Crystal record: Ca4Zn2SbAsBi2 (Cm)

Ca4Zn2SbAsBi2 was built from Sr2ZnAsBi (Cmc21) by replacing 50% of the As by Sb in an ordered pattern, then replacing Sr by Ca.

Method
Structure relaxed by r2SCAN in our DFT code. Also run on that structure: the hybrid HSE06 (VASP). Relaxed separately: PBEsol (our DFT code).

Computing times, on virtual CPUs of a shared AMD EPYC server
Method | k-points | One run
r2SCAN (our DFT code) | 6×4×6 | 3.4 min on 1 CPU
PBEsol (our DFT code) | 6×4×6 | 87 s on 1 CPU
TASK (VASP) | 6×4×6 | not given
r2SCAN+D3(BJ)-ATM (our DFT code) | 6×4×6 | 82 s on 1 CPU
PBE0 (VASP) | 3×2×3 | not given
HSE06 (VASP) | 3×2×3 | not given
One run is the wall time to compute the 10-atom cell from scratch, at fixed geometry with those k-points, plus any analysis of its bands, orbitals and charges, which differs between methods.

Spin-orbit coupling is left out of the properties listed below, though the crystal holds Bi and Sb.

Structure
data_Ca4Zn2SbAsBi2
_symmetry_space_group_name_H-M 'Cm'
_symmetry_Int_Tables_number 8
_cell_length_a 17.229
_cell_length_b 4.498
_cell_length_c 7.114
_cell_angle_alpha 90
_cell_angle_beta 90.16
_cell_angle_gamma 90
loop_
_atom_site_label
_atom_site_fract_x
_atom_site_fract_y
_atom_site_fract_z
Zn1 0.588 0 0.3393
Zn2 0.4087 0 0.8622
Sb1 0.5649 0 0.7246
As1 0.4375 0 0.2222
Ca1 0.9803 0 0.4989
Ca2 0.015 0 0.0117
Ca3 0.8077 0 0.2181
Ca4 0.1966 0 0.7257
Bi1 0.8293 0 0.746
Bi2 0.172 0 0.2413

Properties
Property | Method and value
Band gap (eV) | r2SCAN gives 0.53, HSE06 gives 0.74, PBEsol gives 0.10
Formation energy (eV/atom) | r2SCAN gives −0.918, PBEsol gives −0.779
Volume per atom (Å³) | r2SCAN gives 27.57, PBEsol gives 26.62
Bulk modulus (GPa) | PBEsol gives 42
Harmonic-mean electron mass (m_e) | r2SCAN gives 0.320

In r2SCAN the gap is indirect. PBE0 typically makes a semiconductor's gap 0.5 eV too wide. The hybrid PBE0 in the program VASP disagrees on the band gap, giving 1.35 eV. TASK in the program VASP disagrees on the band gap, giving 1.09 eV.

Stability
At 0 K, r2SCAN finds no imaginary vibration at the zone centre.